Relaxed structures: PtGe2

Films of PtGe2 with (100) faces were cut to different thicknesses. Each has the bulk's composition, and bare surfaces. The in-plane lattice was held at the bulk's, and all atoms relaxed.

The (100) surface of PtGe2 (Pnnm), 5.8 Å film, relaxed in PBEsol (VASP):
6
Lattice="6.2076 0 0 0 2.9188 0 0 0 17.8037" pbc="T T F"
Ge 3.995 0 6.514
Pt 6.155 0 7.631
Ge 2.265 0 8.337
Ge 5.369 1.459 9.467
Pt 3.052 1.459 10.173
Ge 0.891 1.459 11.29

The (100) surface of PtGe2 (Pnnm), 8.6 Å film, relaxed in PBEsol (VASP):
9
Lattice="6.2076 0 0 0 2.9188 0 0 0 20.6854" pbc="T T F"
Ge 4.08 0 6.406
Pt 0.02 0 7.605
Ge 2.394 0 8.332
Ge 5.38 1.459 9.37
Pt 3.104 1.459 10.343
Ge 0.828 1.459 11.315
Ge 3.813 0 12.353
Pt 6.188 0 13.08
Ge 2.127 0 14.279

The (100) surface of PtGe2 (Pnnm), 11.5 Å film, relaxed in PBEsol (VASP):
12
Lattice="6.2076 0 0 0 2.9188 0 0 0 23.5672" pbc="T T F"
Ge 4.01 0 6.492
Pt 6.179 0 7.619
Ge 2.322 0 8.371
Ge 5.358 1.459 9.396
Pt 3.073 1.459 10.373
Ge 0.784 1.459 11.294
Ge 3.888 0 12.274
Pt 6.177 0 13.195
Ge 2.254 0 14.171
Ge 5.426 1.459 15.196
Pt 3.075 1.459 15.948
Ge 0.906 1.459 17.075

The (100) surface of PtGe2 (Pnnm), 14.4 Å film, relaxed in PBEsol (VASP):
15
Lattice="6.2076 0 0 0 2.9188 0 0 0 26.4489" pbc="T T F"
Ge 4.101 0 6.446
Pt 0.052 0 7.618
Ge 2.417 0 8.348
Ge 5.432 1.459 9.391
Pt 3.141 1.459 10.351
Ge 0.853 1.459 11.323
Ge 3.906 0 12.27
Pt 0 0 13.224
Ge 2.302 0 14.179
Ge 5.355 1.459 15.126
Pt 3.067 1.459 16.098
Ge 0.775 1.459 17.058
Ge 3.791 0 18.101
Pt 6.155 0 18.831
Ge 2.107 0 20.003
